Crystal record: InB3N3As (R3m)

This crystal was derived from AlB3N3As (R3m; itself made from BN by substitution) by replacing Al by In.

How was it computed?
The geometry is from r2SCAN (our DFT code, 500 eV cutoff) under symmetry constraints. Values from the hybrid HISS+SOC (our DFT code) and the machine-learned potential PET-OMAD-S follow a separate relaxation.

Computing times, on virtual CPUs of a shared AMD EPYC server
Method | k-points | One run
r2SCAN (our DFT code) | 14×14×14 | 2.5 min on 1 CPU
r2SCAN+rVV10 (our DFT code) | 14×14×14 | 2.1 min on 4 CPUs
HSE06 (our DFT code) | 11×11×11 | 2 min on 12 CPUs
HISS+SOC (our DFT code) | 11×11×11 | 6.4 min on 16 CPUs
PET-OMAD-S | n/a | under 1 s on 1 CPU
One run is the wall time to compute the 8-atom cell from scratch, at fixed geometry with those k-points, plus any analysis of its bands, orbitals and charges, which differs between methods.

A machine-learned potential finds that this structure, once disturbed, distorts and gains at least 327 meV per atom. HISS is a doubly range-separated hybrid on PBE, with exact exchange only at middle range. The density of states is a broadened average over interpolated bands, and can be 20% or more from the value at the Fermi level itself.

Where are the atoms?
The crystal is trigonal (R3m). Its primitive cell in POSCAR format:
InB3N3As
1.0
1.5263 2.6436 0
-1.5263 2.6436 0
0 -1.7624 10.1011
B N In As
3 3 1 1
Direct
0.9905 0.9905 0.9716
0.2565 0.2565 0.7696
0.521 0.521 0.5629
0.3053 0.3053 0.916
0.5714 0.5714 0.7143
0.0384 0.0384 0.1153
0.7405 0.7405 0.2215
0.8263 0.8263 0.4788

What does the calculation predict?
Method | Formation energy (eV/atom) | Volume per atom (Å³) | Density of states at E_F (states/eV per atom) | Highest phonon at Γ (cm⁻¹)
r2SCAN | −0.047 | 10.19 | 0.07 | 1246
HISS+SOC | n/a | 9.88 | n/a | n/a
PET-OMAD-S | −0.102 | 10.03 | n/a | 1215

It has no band gap in r2SCAN. BEEF-vdW in the program VASP disagrees on the formation energy, giving 0.101 eV/atom. The tight-binding model GFN1-xTB has no result, as it relaxes the crystal to another structure.

What is known of its stability?
At 0 K, r2SCAN finds no imaginary vibration at the zone centre, though PBEsol in our DFT code finds it unstable against strain.